Crystal record: In6AlGaAs4Sb4 (Pm)

This crystal was modelled from In3GaAs2Sb2 (R3m; itself made from InSb by substitution) by replacing 50% of the Ga by Al in an ordered pattern.

We optimised the atoms and lattice with plane-wave PBE in GPAW, keeping the symmetry. We then ran the hybrid PBEsol0 (VASP) on the result. For comparison we relaxed it with the machine-learned potential PET-OMAD-S.

Computing times, on virtual CPUs of a shared server
Method | k-points | One run
PBE (GPAW) | 6×4×2 | 4.8 min on 8 CPUs
LAK (VASP) | 6×4×2 | not given
PBEsol0 (VASP) | 4×2×1 | not given
PET-OMAD-S | n/a | under 1 s on 1 CPU
One run is the wall time to compute the 16-atom cell from scratch, at fixed geometry with those k-points, plus any analysis of its bands, orbitals and charges, which differs between methods.

Monoclinic, Pm (No. 6), with a = 7.698 Å, b = 4.455 Å, c = 14.765 Å, β = 100.1°
Al 1a (0.996, 0, 0.9856)
Ga 1b (0.496, 1/2, 0.9873)
As 1a (0.938, 0, 0.8150), 1b (0.438, 1/2, 0.8152), 1a (0.191, 0, 0.5723), 1b (0.691, 1/2, 0.5724)
In 1a (0.253, 0, 0.7565), 1b (0.752, 1/2, 0.7565), 1b (0.005, 1/2, 0.5139), 1a (0.505, 0, 0.5138), 1a (0.748, 0, 0.2422), 1b (0.247, 1/2, 0.2421)
Sb 1b (0.939, 1/2, 0.3174), 1a (0.439, 0, 0.3173), 1a (0.683, 0, 0.0464), 1b (0.181, 1/2, 0.0462)

Al has 1 As at 2.48 and 3 Sb at 2.71 to 2.72 Å; Ga has 1 As at 2.50 and 3 Sb at 2.71 Å.

Method | Band gap (eV) | Formation energy (eV/atom) | Volume per atom (Å³) | Bulk modulus (GPa)
PBE | 0.00 | −0.194 | 31.15 | n/a
PBEsol0 | 0.66 | n/a | n/a | n/a
PET-OMAD-S | n/a | −0.140 | 29.89 | 48

It has no band gap in PBE.

At 0 K, local-orbital PBE in the program CP2K finds it unstable, with imaginary vibration at the zone centre (down to 67i cm⁻¹).